Relaxed structures: Mg2Ge

In Mg2Ge, every Mg atom was replaced by Ca, Zn or Cd. Each began in the structure of Mg2Ge, and the atoms and the lattice relaxed within its symmetry.

Mg2Ge (Fm-3m), relaxed in revTPSS (VASP):
{"group": "Fm-3m", "cell": {"a": 6.307}, "sites": [["Ge", "4a", 0, 0, 0], ["Mg", "8c", 0.25, 0.25, 0.25]]}

Ca2Ge (Fm-3m), relaxed in revTPSS (VASP):
{"group": "Fm-3m", "cell": {"a": 7.105}, "sites": [["Ca", "8c", 0.25, 0.25, 0.25], ["Ge", "4a", 0, 0, 0]]}

Ca2Ge (Fm-3m), relaxed in LDA (CP2K):
{"group": "Fm-3m", "cell": {"a": 7.078}, "sites": [["Ca", "8c", 0.25, 0.25, 0.25], ["Ge", "4a", 0, 0, 0]]}

Zn2Ge (Fm-3m), unstable to distortion according to a learned potential, relaxed in PBEsol (our DFT code):
{"group": "Fm-3m", "cell": {"a": 5.941}, "sites": [["Ge", "4a", 0, 0, 0], ["Zn", "8c", 0.25, 0.25, 0.25]]}

Zn2Ge (Fm-3m), unstable to distortion according to a learned potential, relaxed in revTPSS (VASP):
{"group": "Fm-3m", "cell": {"a": 5.836}, "sites": [["Ge", "4a", 0, 0, 0], ["Zn", "8c", 0.25, 0.25, 0.25]]}

Cd2Ge (Fm-3m), unstable to distortion according to a learned potential, relaxed in LDA (VASP):
{"group": "Fm-3m", "cell": {"a": 6.414}, "sites": [["Cd", "8c", 0.25, 0.25, 0.25], ["Ge", "4a", 0, 0, 0]]}

Cd2Ge (Fm-3m), unstable to distortion according to a learned potential, relaxed in revTPSS (VASP):
{"group": "Fm-3m", "cell": {"a": 6.428}, "sites": [["Cd", "8c", 0.25, 0.25, 0.25], ["Ge", "4a", 0, 0, 0]]}
